Relaxed structures: WMoTe4

In a sheet of WMoTe4, every Te atom was replaced by S or Se. Each began in the structure of WMoTe4, and the atoms and the in-plane lattice relaxed within its symmetry.

A sheet of WMoTe4, relaxed in PBEsol (VASP):
6
Lattice="3.494 0 0 0 6.0532 0 0 0 16.6406" pbc="T T F"
Te 1.747 2.024 6.512
Te 0 5.041 6.512
W 0 1.007 8.32
Mo 1.747 4.04 8.32
Te 1.747 2.024 10.129
Te 0 5.041 10.129

A sheet of WMoTe4, relaxed in r2SCAN (GPAW):
6
Lattice="3.5549 0 0 0 6.1591 0 0 0 16.6406" pbc="T T F"
Te 1.777 2.056 6.534
Te 0 5.133 6.53
W 0 1.022 8.32
Mo 1.777 4.112 8.32
Te 1.777 2.056 10.106
Te 0 5.133 10.11

A sheet of WMoS4, relaxed in PBEsol (VASP):
6
Lattice="3.1436 0 0 0 5.4456 0 0 0 16.1429" pbc="T T F"
S 1.572 1.817 6.508
S 0 4.539 6.509
W 0 0.904 8.071
Mo 1.572 3.636 8.071
S 1.572 1.817 9.634
S 0 4.539 9.634

A sheet of WMoSe4, relaxed in PBEsol (VASP):
6
Lattice="3.2711 0 0 0 5.6671 0 0 0 16.3292" pbc="T T F"
Se 1.636 1.893 6.495
Se 0 4.722 6.495
W 0 0.941 8.165
Mo 1.636 3.784 8.165
Se 1.636 1.893 9.834
Se 0 4.722 9.834
